Pd2FeCo (Pmm2)

This crystal was derived from Mn2FeCo (Pmm2; itself made from Fe by substitution) by replacing Mn by Pd.

How was it computed?
VASP relaxed the cell in PBE, with PBE PAW potentials (Fe, Co, Pd), a 500 eV cutoff, Gaussian smearing of 0.1 eV. That geometry also served for LAK (VASP). A copy was also relaxed with the machine-learned potential PET-OMat-S.

Computing times, on virtual CPUs of a shared server
Method | k-points | One run
PBE (VASP) | 16×10×9 | 4.2 min on 1 CPU
LAK (VASP) | 16×10×9 | 14 min on 4 CPUs
PET-OMat-S | n/a | under 1 s on 1 CPU
One run is the wall time to compute the 4-atom cell from scratch, at fixed geometry with those k-points, plus any analysis of its bands, orbitals and charges, which differs between methods.

The plasma energy is the unscreened one, from the bands' slopes on the Fermi surface, which was sampled on a fine grid of its own, and not on the k-mesh. It is not the plasmon's energy, which is shifted by transitions between bands. Among metals that have been measured, Drude fits to optical data mostly come within 10% of such values for simple and noble metals. They are up to about 40% lower for transition metals and their compounds, and lower still for strongly correlated ones. The mean over directions is a root mean square. Bulk Pd2FeCo was computed with parallel spins. At its relaxed geometry under PBE, the lower of two antiparallel starts ends about 70 meV per magnetic atom higher, and no other order was tried.

Where are the atoms?
Orthorhombic, Pmm2 (No. 25), with a = 2.699 Å, b = 4.350 Å, c = 4.640 Å
Pd 1b (0, 1/2, 0.653), 1c (1/2, 0, 0.847)
Fe 1a (0, 0, 0.335)
Co 1d (1/2, 1/2, 0.165)

What does the calculation predict?
Method | Formation energy (eV/atom) | Spin moment per atom (μB) | Volume per atom (Å³) | Drude plasma energy (mean over directions), in eV
PBE | 0.040 | 1.35 | 13.62 | 5.50
PET-OMat-S | 0.037 | n/a | 13.62 | n/a
LAK | n/a | 1.40 | n/a | n/a

It has no band gap in PBE, and the states at the Fermi level are mainly Co d, Fe d and Pd d.

What is known of its stability?
At 0 K, PET-OMat-S finds no imaginary vibration in a supercell of 64 atoms. In PBE it is unstable against its elements.